Orthorhombic TaMoN2 from first principles

This crystal was built from NbN (P63/mmc) by making a 1 + 1 superlattice of Nb and Ta (11-20) planes, then replacing Nb by Mo.

The geometry is from r2SCAN (our DFT code, 500 eV cutoff) under symmetry constraints. Values from the hybrid HSE06 (our DFT code), PBEsol (our DFT code) and the hybrid HSEsol+SOC (our DFT code) follow a separate relaxation.

Computing times, on virtual CPUs of a shared AMD EPYC server
Method | k-points | One run
r2SCAN (our DFT code) | 13×8×7 | 53 s on 1 CPU
r2SCAN (VASP) | 13×8×7 | not given
PBEsol (our DFT code) | 13×8×7 | 45 s on 1 CPU
LAK (VASP) | 13×8×7 | not given
TM (VASP) | 13×8×7 | not given
HSE06 (our DFT code) | 11×7×6 | 56 s on 4 CPUs
HSEsol+SOC (our DFT code) | 11×7×6 | 2.7 min on 16 CPUs
PBEsol+DMFT (w2dynamics) | 12×8×6 | not given
One run is the wall time to compute the 8-atom cell from scratch, at fixed geometry with those k-points, plus any analysis of its bands, orbitals and charges, which differs between methods. DMFT's k-points and times are for primitive cells, which can have fewer atoms, and one run covers its bands and all the iterations of its loop.

HSE06 tends to make a metal's bands too wide and its moments too large, so a GGA is often nearer to measurement. HSEsol+SOC tends to make a metal's bands too wide and its moments too large, so a GGA is often nearer to measurement. HSEsol is HSE06's screened hybrid on PBEsol in place of PBE. The density of states is a broadened average over interpolated bands, and can be 20% or more from the value at the Fermi level itself.

The crystal is orthorhombic (Pmma). Its primitive cell in extended XYZ format, in Å:
8
Lattice="0 0 -2.9333 0 -5.0685 0 -5.5534 0 0" pbc="T T T"
N 0 0 0
N 0 -2.534 -1.467
N -2.777 0 0
N -2.777 -2.534 -1.467
Ta -1.388 -1.678 0
Ta -4.165 -3.391 0
Mo -1.388 -4.241 -1.467
Mo -4.165 -0.828 -1.467

Property | r2SCAN | HSE06 | PBEsol | HSEsol+SOC
Formation energy (eV/atom) | −0.774 | −0.676 | −0.822 | n/a
Volume per atom (Å³) | 10.32 | 10.15 | 10.15 | 9.98
Bulk modulus (GPa) | n/a | 379 | 367 | n/a
Density of states at E_F (states/eV per atom) | 0.44 | 0.35 | 0.43 | 0.33
Shear modulus (GPa) | n/a | 205 | 188 | n/a
Debye temperature from elasticity (K) | n/a | 620 | 594 | n/a
Highest phonon at Γ (cm⁻¹) | n/a | 673 | 659 | n/a

It has no band gap in r2SCAN, and the states at the Fermi level are mainly Mo d. It has none in HSE06 or HSEsol+SOC either. Dynamical mean-field theory (PBEsol+DMFT in w2dynamics; U = 3.7 eV and J = 0.53 eV on Mo d; a static U of 6 eV on N p) describes the paramagnet at 600 K. Such results depend on U and J, and some true Mott insulators stay metals. The paramagnet is a Fermi liquid. It has a mass enhancement of 1.1 and no large unscreened d moment.

At 0 K, PBEsol finds no imaginary vibration at the zone centre.